Relaxed structures: ScSi

In ScSi, one Si atom in 16 was replaced by Al or Ga. All runs used one cell of 32 atoms, in which the atoms and the lattice relaxed.

ScSi (Pnma), relaxed in GAM (VASP):
{"group": "Pnma", "cell": {"a": 7.09, "b": 3.596, "c": 5.22}, "sites": [["Sc", "4c", 0.1817, 0.75, 0.8773], ["Si", "4c", 0.0377, 0.75, 0.3629]]}

Al substituting for Si in ScSi (Pnma), 1 in 16, relaxed in r2SCAN (VASP):
32
Lattice="0.0018 7.3682 5.357 0.0018 -7.3682 5.357 7.4111 0 -5.3545" pbc="T T T"
Si 7.119 -0.938 -3.414
Si 3.999 -2.762 -0.733
Si 4.006 0.921 -0.736
Sc 6.074 -4.602 -0.633
Sc 6.06 -0.951 -0.614
Sc 6.06 2.793 -0.614
Sc 1.333 0.921 0.624
Si 3.41 -0.92 0.719
Si 3.41 2.762 0.719
Si 7.121 -4.588 1.943
Sc 5.04 -6.447 2.045
Sc 5.047 -2.751 2.043
Si 7.118 -0.913 1.957
Si 7.118 2.755 1.957
Sc 5.047 4.593 2.043
Sc 5.037 0.921 2.051
Sc 2.367 -4.607 3.312
Sc 2.399 -0.956 3.302
Sc 2.399 2.798 3.302
Sc 2.367 6.449 3.312
Si 0.288 -2.762 3.4
Al 0.3 0.921 3.432
Si 0.288 4.604 3.4
Si 4.001 -2.765 4.624
Si 3.995 0.921 4.636
Sc 6.076 -0.924 4.724
Sc 1.329 -2.744 5.978
Sc 1.366 0.921 6.044
Sc 1.329 4.586 5.978
Si 3.425 -0.927 6.091
Si 3.425 2.769 6.091
Si 0.287 0.921 8.771

Al substituting for Si in ScSi (Pnma), 1 in 16, relaxed in PBEsol (VASP):
32
Lattice="0.0008 7.319 5.3128 0.0008 -7.319 5.3128 7.3283 0 -5.3117" pbc="T T T"
Si 7.039 -0.929 -3.397
Si 3.954 -2.743 -0.738
Si 3.966 0.915 -0.742
Sc 6 -4.571 -0.634
Sc 5.986 -0.951 -0.613
Sc 5.986 2.78 -0.613
Sc 1.323 0.915 0.619
Si 3.371 -0.913 0.722
Si 3.371 2.742 0.722
Si 7.04 -4.561 1.916
Si 7.037 -0.907 1.928
Si 7.037 2.737 1.928
Sc 4.979 -6.404 2.02
Sc 4.992 -2.733 2.02
Sc 4.981 0.915 2.027
Sc 4.992 4.563 2.02
Sc 2.339 -4.577 3.289
Sc 2.371 -0.954 3.278
Sc 2.371 2.784 3.278
Sc 2.339 6.406 3.289
Si 0.285 -2.744 3.382
Al 0.298 0.915 3.422
Si 0.285 4.574 3.382
Si 3.955 -2.746 4.574
Si 3.944 0.915 4.583
Sc 6.001 -0.918 4.679
Sc 1.315 -2.729 5.933
Sc 1.315 4.558 5.933
Si 3.384 -0.922 6.049
Sc 1.357 0.915 6.007
Si 3.384 2.751 6.049
Si 0.282 0.915 8.709

Al substituting for Si in ScSi (Pnma), 1 in 16, relaxed in GAM (VASP):
32
Lattice="0.0013 7.2349 5.2411 0.0013 -7.2349 5.2411 7.1033 0 -5.2393" pbc="T T T"
Si 6.831 -0.925 -3.35
Si 3.819 -2.706 -0.715
Si 3.838 0.904 -0.725
Sc 5.804 -4.52 -0.648
Sc 5.801 -0.942 -0.622
Sc 5.801 2.751 -0.622
Sc 1.289 0.904 0.625
Si 3.28 -0.899 0.707
Si 3.28 2.708 0.707
Si 6.833 -4.501 1.891
Si 6.834 -0.895 1.91
Si 6.834 2.703 1.91
Sc 4.831 -6.331 1.964
Sc 4.844 -2.699 1.975
Sc 4.836 0.904 1.977
Sc 4.844 4.508 1.975
Sc 2.26 -4.527 3.266
Si 0.263 -2.719 3.328
Sc 2.294 -0.953 3.255
Sc 2.294 2.762 3.255
Si 0.263 4.528 3.328
Sc 2.26 6.335 3.266
Al 0.294 0.904 3.387
Si 3.821 -2.72 4.526
Si 3.801 0.904 4.525
Sc 5.805 -0.907 4.593
Sc 1.284 -2.698 5.873
Sc 1.284 4.507 5.873
Si 3.294 -0.913 5.957
Sc 1.327 0.904 5.953
Si 3.294 2.722 5.957
Si 0.258 0.904 8.586

Ga substituting for Si in ScSi (Pnma), 1 in 16, relaxed in r2SCAN (VASP):
32
Lattice="0.001 7.3561 5.35 0.001 -7.3561 5.35 7.4064 0 -5.3486" pbc="T T T"
Si 7.114 -0.929 -3.405
Si 3.996 -2.757 -0.733
Si 4.001 0.92 -0.732
Sc 6.073 -4.595 -0.63
Sc 6.065 -0.937 -0.623
Sc 6.065 2.776 -0.623
Sc 1.333 0.92 0.623
Si 3.409 -0.918 0.724
Si 3.409 2.757 0.724
Si 7.115 -4.588 1.945
Si 7.113 -0.915 1.948
Si 7.113 2.754 1.948
Sc 5.034 -6.437 2.043
Sc 5.042 -2.752 2.041
Sc 5.035 0.92 2.048
Sc 5.042 4.591 2.041
Sc 2.367 -4.601 3.305
Sc 2.382 -0.939 3.3
Sc 2.382 2.778 3.3
Sc 2.367 6.44 3.305
Si 0.291 -2.758 3.399
Ga 0.305 0.92 3.439
Si 0.291 4.597 3.399
Si 3.997 -2.76 4.617
Si 3.995 0.92 4.627
Sc 6.074 -0.922 4.72
Sc 1.329 -2.753 5.973
Sc 1.351 0.92 6.013
Sc 1.329 4.592 5.973
Si 3.415 -0.924 6.078
Si 3.415 2.763 6.078
Si 0.288 0.92 8.755

Ga substituting for Si in ScSi (Pnma), 1 in 16, relaxed in PBEsol (VASP):
32
Lattice="-0.0003 7.3047 5.3056 -0.0003 -7.3047 5.3056 7.3253 0 -5.306" pbc="T T T"
Si 7.035 -0.92 -3.389
Si 3.951 -2.737 -0.738
Si 3.959 0.913 -0.738
Sc 6.001 -4.563 -0.631
Sc 5.994 -0.933 -0.623
Sc 5.994 2.759 -0.623
Sc 1.322 0.913 0.619
Si 3.371 -0.911 0.728
Si 3.371 2.737 0.728
Si 7.035 -4.558 1.917
Si 7.034 -0.909 1.92
Si 7.034 2.736 1.92
Sc 4.977 -6.392 2.018
Sc 4.985 -2.733 2.02
Sc 4.981 0.913 2.025
Sc 4.985 4.559 2.02
Sc 2.339 -4.569 3.282
Sc 2.353 -0.934 3.277
Sc 2.353 2.76 3.277
Sc 2.339 6.395 3.282
Si 0.287 -2.74 3.381
Ga 0.3 0.913 3.421
Si 0.287 4.566 3.381
Si 3.951 -2.741 4.568
Si 3.949 0.913 4.575
Sc 6 -0.916 4.675
Sc 1.318 -2.735 5.927
Sc 1.318 4.562 5.927
Si 3.375 -0.917 6.037
Sc 1.339 0.913 5.969
Si 3.375 2.744 6.037
Si 0.282 0.913 8.692

Ga substituting for Si in ScSi (Pnma), 1 in 16, relaxed in GAM (VASP):
32
Lattice="-0.0001 7.2314 5.238 -0.0001 -7.2314 5.238 7.1104 0 -5.238" pbc="T T T"
Si 6.836 -0.925 -3.351
Sc 5.809 -4.517 -0.65
Si 3.82 -2.706 -0.717
Si 3.84 0.904 -0.724
Sc 5.803 -0.946 -0.628
Sc 5.803 2.753 -0.628
Sc 1.292 0.904 0.623
Si 3.282 -0.899 0.707
Si 3.282 2.707 0.707
Si 6.836 -4.499 1.887
Si 6.84 -0.895 1.904
Si 6.84 2.703 1.904
Sc 4.831 -6.327 1.96
Sc 4.846 -2.699 1.972
Sc 4.84 0.904 1.973
Sc 4.846 4.507 1.972
Sc 2.262 -4.525 3.264
Si 0.264 -2.718 3.325
Sc 2.294 -0.951 3.252
Sc 2.294 2.759 3.252
Si 0.264 4.526 3.325
Sc 2.262 6.333 3.264
Ga 0.297 0.904 3.407
Si 3.82 -2.718 4.521
Si 3.808 0.904 4.521
Sc 5.809 -0.906 4.588
Sc 1.285 -2.701 5.871
Sc 1.285 4.509 5.871
Si 3.294 -0.913 5.951
Sc 1.33 0.904 5.954
Si 3.294 2.72 5.951
Si 0.256 0.904 8.58
